Relaxed structures: MoSTe

In MoSTe, every Mo atom was replaced by Ti, V or W. Each began in the structure of MoSTe, and the atoms and the lattice relaxed within its symmetry.

MoSTe (P-3m1), relaxed in LDA (CP2K):
{"group": "P-3m1", "cell": {"a": 3.317, "c": 13.007}, "sites": [["Mo", "2d", "1/3", "2/3", 0.7212], ["S", "2d", "1/3", "2/3", 0.3908], ["Te", "2d", "1/3", "2/3", 0.1324]]}

VSTe (P-3m1), spin-polarized, relaxed in LDA (CP2K) (doubtful):
{"group": "P-3m1", "cell": {"a": 3.352, "c": 12.239}, "sites": [["S", "2d", "1/3", "2/3", 0.3947], ["Te", "2d", "1/3", "2/3", 0.1415], ["V", "2d", "1/3", "2/3", 0.7053]]}

VSTe (P-3m1), held on the lattice of MoSTe, spin-polarized, relaxed in PBE+D3(BJ) (VASP):
{"group": "P-3m1", "cell": {"a": 3.32, "c": 12.93}, "sites": [["S", "2d", "1/3", "2/3", 0.3857], ["Te", "2d", "1/3", "2/3", 0.1361], ["V", "2d", "1/3", "2/3", 0.7167]]}
